Trigonal BaPBiO6 from first principles

BaPBiO6 was derived from BaVAsO6 (P312) by replacing As by Bi, then replacing V by P.

r2SCAN: meta-GGA DFT (our DFT code), gave the structure
HSE06: hybrid DFT (our DFT code), relaxed for itself
PBEsol: plane-wave DFT (our DFT code), relaxed for itself
r2SCAN0+SOC: hybrid DFT (our DFT code), relaxed for itself

Computing times, on virtual CPUs of a shared AMD EPYC server
Method | k-points | One run
r2SCAN (our DFT code) | 6×6×5 | 35 s on 1 CPU
PBEsol (our DFT code) | 6×6×5 | 22 s on 1 CPU
r2SCAN+D3(BJ)-ATM (our DFT code) | 6×6×5 | 18 s on 1 CPU
MS-PBEl (VASP) | 6×6×5 | not given
HSE06 (our DFT code) | 3×3×3 | 40 s on 1 CPU
r2SCAN0+SOC (our DFT code) | 3×3×3 | 3.1 min on 2 CPUs
One run is the wall time to compute the 9-atom cell from scratch, at fixed geometry with those k-points, plus any analysis of its bands, orbitals and charges, which differs between methods. Semilocal runs correct the energies, forces and stresses of HSE06 (our DFT code) and r2SCAN0+SOC (our DFT code) for a coarse k-mesh, and a single run's time leaves them out.

The formation energy's elemental references include orthorhombic P. r2SCAN0 is a global hybrid on r2SCAN. r2SCAN0 typically makes a semiconductor's gap 0.7 eV too wide. The HSE06 k-mesh is coarse, which can put its gap about 0.05 eV off.

The crystal is trigonal (P312). Its primitive cell in extended XYZ format, in Å:
9
Lattice="5.1497 0 0 -2.5749 4.4598 0 0 0 5.7314" pbc="T T T"
O -0.61 4.221 3.902
O -0.776 1.821 3.902
O 1.386 2.877 3.902
O -1.386 2.877 1.829
O 0.61 4.221 1.829
O 0.776 1.821 1.829
P 0 2.973 2.866
Bi 2.575 1.487 2.866
Ba 0 0 0

Ba has 6 O at 2.70 Å; Bi has 6 O at 2.10 Å; P has 6 O at 1.73 Å.

Band gap (eV): r2SCAN gives 1.96, HSE06 gives 3.17, PBEsol gives 1.48, r2SCAN0+SOC gives 4.38
Formation energy (eV/atom): r2SCAN gives −1.921, HSE06 gives −1.786, PBEsol gives −1.872
Volume per atom (Å³): r2SCAN gives 14.63, HSE06 gives 14.46, PBEsol gives 14.51, r2SCAN0+SOC gives 14.25
Mean static permittivity: r2SCAN gives 12.3, PBEsol gives 13.2
Bulk modulus (GPa): HSE06 gives 107, PBEsol gives 100
Harmonic-mean electron mass (m_e): r2SCAN gives 0.512, HSE06 gives 0.518, PBEsol gives 0.473

In r2SCAN the gap is indirect; the valence edge is mainly O p; the conduction edge is mainly O p and Bi s.

At 0 K, r2SCAN finds no imaginary vibration at the zone centre.